Relaxed structures: MgZn3Hg2Te6

Biaxial strain was applied to MgZn3Hg2Te6 in the (001) plane. Positive strain is tensile. Indices refer to the conventional cell of the ordered crystal (C2). The atoms and the rest of the lattice relaxed, so that the only stress is the imposed one.

MgZn3Hg2Te6 (C2), -1.6% biaxial strain in the (001) plane, relaxed in HSE06 (VASP):
{"group": "C2", "cell": {"a": 6.203, "b": 18.795, "c": 6.446, "beta": 90.01}, "sites": [["Hg", "2a", 0, 0.9963, 0], ["Hg", "2b", 0, 0.1696, 0.5], ["Mg", "2b", 0, 0.5, 0.5], ["Te", "4c", 0.2359, 0.5867, 0.2398], ["Te", "4c", 0.2402, 0.7541, 0.7606], ["Te", "4c", 0.2447, 0.4092, 0.7428], ["Zn", "2a", 0, 0.3322, 0], ["Zn", "2a", 0, 0.6708, 0], ["Zn", "2b", 0, 0.831, 0.5]]}

MgZn3Hg2Te6 (C2), -1.6% biaxial strain in the (001) plane, relaxed in PBEsol (VASP):
{"group": "C2", "cell": {"a": 6.142, "b": 18.647, "c": 6.393, "beta": 90.04}, "sites": [["Hg", "2a", 0, 0.9957, 0], ["Hg", "2b", 0, 0.1695, 0.5], ["Mg", "2b", 0, 0.5003, 0.5], ["Te", "4c", 0.2355, 0.5874, 0.2369], ["Te", "4c", 0.2397, 0.7545, 0.7607], ["Te", "4c", 0.2447, 0.4081, 0.7429], ["Zn", "2a", 0, 0.3319, 0], ["Zn", "2a", 0, 0.6719, 0], ["Zn", "2b", 0, 0.8307, 0.5]]}

MgZn3Hg2Te6 (C2), -1.6% biaxial strain in the (001) plane, relaxed in r2SCAN (VASP):
{"group": "C2", "cell": {"a": 6.192, "b": 18.769, "c": 6.434, "beta": 90.01}, "sites": [["Hg", "2a", 0, 0.9957, 0], ["Hg", "2b", 0, 0.1701, 0.5], ["Mg", "2b", 0, 0.5002, 0.5], ["Te", "4c", 0.2344, 0.587, 0.2386], ["Te", "4c", 0.2392, 0.7545, 0.7622], ["Te", "4c", 0.244, 0.4085, 0.7414], ["Zn", "2a", 0, 0.3324, 0], ["Zn", "2a", 0, 0.6712, 0], ["Zn", "2b", 0, 0.8304, 0.5]]}

MgZn3Hg2Te6 (C2), -0.8% biaxial strain in the (001) plane, relaxed in HSE06 (VASP):
{"group": "C2", "cell": {"a": 6.254, "b": 18.948, "c": 6.386, "beta": 90.01}, "sites": [["Hg", "2a", 0, 0.9965, 0], ["Hg", "2b", 0, 0.1697, 0.5], ["Mg", "2b", 0, 0.4998, 0.5], ["Te", "4c", 0.2361, 0.5867, 0.2401], ["Te", "4c", 0.2402, 0.7541, 0.7607], ["Te", "4c", 0.2451, 0.4092, 0.7429], ["Zn", "2a", 0, 0.3322, 0], ["Zn", "2a", 0, 0.6707, 0], ["Zn", "2b", 0, 0.831, 0.5]]}

MgZn3Hg2Te6 (C2), -0.8% biaxial strain in the (001) plane, relaxed in PBEsol (VASP):
{"group": "C2", "cell": {"a": 6.192, "b": 18.799, "c": 6.331, "beta": 90.04}, "sites": [["Hg", "2a", 0, 0.9959, 0], ["Hg", "2b", 0, 0.1698, 0.5], ["Mg", "2b", 0, 0.5001, 0.5], ["Te", "4c", 0.2358, 0.5874, 0.2372], ["Te", "4c", 0.2397, 0.7544, 0.7609], ["Te", "4c", 0.2451, 0.4081, 0.7429], ["Zn", "2a", 0, 0.3319, 0], ["Zn", "2a", 0, 0.6717, 0], ["Zn", "2b", 0, 0.8307, 0.5]]}

MgZn3Hg2Te6 (C2), -0.8% biaxial strain in the (001) plane, relaxed in r2SCAN (VASP):
{"group": "C2", "cell": {"a": 6.242, "b": 18.922, "c": 6.375, "beta": 90.02}, "sites": [["Hg", "2a", 0, 0.996, 0], ["Hg", "2b", 0, 0.1699, 0.5], ["Mg", "2b", 0, 0.4999, 0.5], ["Te", "4c", 0.2343, 0.5871, 0.2386], ["Te", "4c", 0.2393, 0.7545, 0.7618], ["Te", "4c", 0.2442, 0.4085, 0.7417], ["Zn", "2a", 0, 0.3321, 0], ["Zn", "2a", 0, 0.6714, 0], ["Zn", "2b", 0, 0.8307, 0.5]]}

MgZn3Hg2Te6 (C2), +0.8% biaxial strain in the (001) plane, relaxed in HSE06 (VASP):
{"group": "C2", "cell": {"a": 6.354, "b": 19.253, "c": 6.264, "beta": 90.02}, "sites": [["Hg", "2a", 0, 0.9968, 0], ["Hg", "2b", 0, 0.17, 0.5], ["Mg", "2b", 0, 0.4995, 0.5], ["Te", "4c", 0.2367, 0.5867, 0.2406], ["Te", "4c", 0.2401, 0.754, 0.761], ["Te", "4c", 0.2456, 0.4093, 0.7428], ["Zn", "2a", 0, 0.3321, 0], ["Zn", "2a", 0, 0.6704, 0], ["Zn", "2b", 0, 0.831, 0.5]]}

MgZn3Hg2Te6 (C2), +0.8% biaxial strain in the (001) plane, relaxed in PBEsol (VASP):
{"group": "C2", "cell": {"a": 6.292, "b": 19.102, "c": 6.205, "beta": 90.03}, "sites": [["Hg", "2a", 0, 0.9962, 0], ["Hg", "2b", 0, 0.1702, 0.5], ["Mg", "2b", 0, 0.4998, 0.5], ["Te", "4c", 0.2366, 0.5875, 0.2379], ["Te", "4c", 0.2395, 0.7543, 0.7614], ["Te", "4c", 0.2457, 0.4081, 0.7428], ["Zn", "2a", 0, 0.3318, 0], ["Zn", "2a", 0, 0.6713, 0], ["Zn", "2b", 0, 0.8307, 0.5]]}

MgZn3Hg2Te6 (C2), +0.8% biaxial strain in the (001) plane, relaxed in r2SCAN (VASP):
{"group": "C2", "cell": {"a": 6.343, "b": 19.227, "c": 6.252, "beta": 90.02}, "sites": [["Hg", "2a", 0, 0.9963, 0], ["Hg", "2b", 0, 0.1701, 0.5], ["Mg", "2b", 0, 0.4997, 0.5], ["Te", "4c", 0.2349, 0.5871, 0.239], ["Te", "4c", 0.2391, 0.7544, 0.7618], ["Te", "4c", 0.2446, 0.4085, 0.7418], ["Zn", "2a", 0, 0.3317, 0], ["Zn", "2a", 0, 0.6713, 0], ["Zn", "2b", 0, 0.831, 0.5]]}

MgZn3Hg2Te6 (C2), +1.6% biaxial strain in the (001) plane, relaxed in HSE06 (VASP):
{"group": "C2", "cell": {"a": 6.405, "b": 19.406, "c": 6.203, "beta": 90.02}, "sites": [["Hg", "2a", 0, 0.9969, 0], ["Hg", "2b", 0, 0.1701, 0.5], ["Mg", "2b", 0, 0.4994, 0.5], ["Te", "4c", 0.2369, 0.5868, 0.2408], ["Te", "4c", 0.2402, 0.754, 0.7611], ["Te", "4c", 0.2459, 0.4093, 0.7427], ["Zn", "2a", 0, 0.3322, 0], ["Zn", "2a", 0, 0.6704, 0], ["Zn", "2b", 0, 0.831, 0.5]]}

MgZn3Hg2Te6 (C2), +1.6% biaxial strain in the (001) plane, relaxed in PBEsol (VASP):
{"group": "C2", "cell": {"a": 6.342, "b": 19.254, "c": 6.14, "beta": 90.03}, "sites": [["Hg", "2a", 0, 0.9963, 0], ["Hg", "2b", 0, 0.1704, 0.5], ["Mg", "2b", 0, 0.4997, 0.5], ["Te", "4c", 0.237, 0.5875, 0.2382], ["Te", "4c", 0.2394, 0.7543, 0.7616], ["Te", "4c", 0.246, 0.4082, 0.7426], ["Zn", "2a", 0, 0.3318, 0], ["Zn", "2a", 0, 0.6711, 0], ["Zn", "2b", 0, 0.8307, 0.5]]}

MgZn3Hg2Te6 (C2), +1.6% biaxial strain in the (001) plane, relaxed in r2SCAN (VASP):
{"group": "C2", "cell": {"a": 6.393, "b": 19.38, "c": 6.187, "beta": 90.02}, "sites": [["Hg", "2a", 0, 0.9964, 0], ["Hg", "2b", 0, 0.1703, 0.5], ["Mg", "2b", 0, 0.4996, 0.5], ["Te", "4c", 0.2352, 0.5872, 0.2394], ["Te", "4c", 0.239, 0.7544, 0.762], ["Te", "4c", 0.2448, 0.4085, 0.7417], ["Zn", "2a", 0, 0.3317, 0], ["Zn", "2a", 0, 0.671, 0], ["Zn", "2b", 0, 0.831, 0.5]]}

MgZn3Hg2Te6 (C2), +1.6% biaxial strain in the (001) plane, other dimensions held, relaxed in HSE06 (VASP):
{"group": "C2", "cell": {"a": 6.405, "b": 19.406, "c": 6.325, "beta": 90.02}, "sites": [["Hg", "2a", 0, 0.9971, 0], ["Hg", "2b", 0, 0.17, 0.5], ["Mg", "2b", 0, 0.4994, 0.5], ["Te", "4c", 0.2368, 0.5868, 0.2407], ["Te", "4c", 0.2403, 0.7539, 0.7607], ["Te", "4c", 0.246, 0.4093, 0.7435], ["Zn", "2a", 0, 0.3321, 0], ["Zn", "2a", 0, 0.6704, 0], ["Zn", "2b", 0, 0.8311, 0.5]]}

MgZn3Hg2Te6 (C2), +1.6% biaxial strain in the (001) plane, other dimensions held, relaxed in PBEsol (VASP):
{"group": "C2", "cell": {"a": 6.342, "b": 19.254, "c": 6.268, "beta": 90.04}, "sites": [["Hg", "2a", 0, 0.9965, 0], ["Hg", "2b", 0, 0.1702, 0.5], ["Mg", "2b", 0, 0.4996, 0.5], ["Te", "4c", 0.2368, 0.5876, 0.2381], ["Te", "4c", 0.2396, 0.7542, 0.7611], ["Te", "4c", 0.2463, 0.4082, 0.7436], ["Zn", "2a", 0, 0.3317, 0], ["Zn", "2a", 0, 0.6712, 0], ["Zn", "2b", 0, 0.8307, 0.5]]}

MgZn3Hg2Te6 (C2), +1.6% biaxial strain in the (001) plane, other dimensions held, relaxed in r2SCAN (VASP):
{"group": "C2", "cell": {"a": 6.393, "b": 19.38, "c": 6.313, "beta": 90.02}, "sites": [["Hg", "2a", 0, 0.9965, 0], ["Hg", "2b", 0, 0.1702, 0.5], ["Mg", "2b", 0, 0.4995, 0.5], ["Te", "4c", 0.235, 0.5872, 0.2393], ["Te", "4c", 0.2391, 0.7544, 0.7616], ["Te", "4c", 0.245, 0.4085, 0.7424], ["Zn", "2a", 0, 0.3317, 0], ["Zn", "2a", 0, 0.6712, 0], ["Zn", "2b", 0, 0.831, 0.5]]}
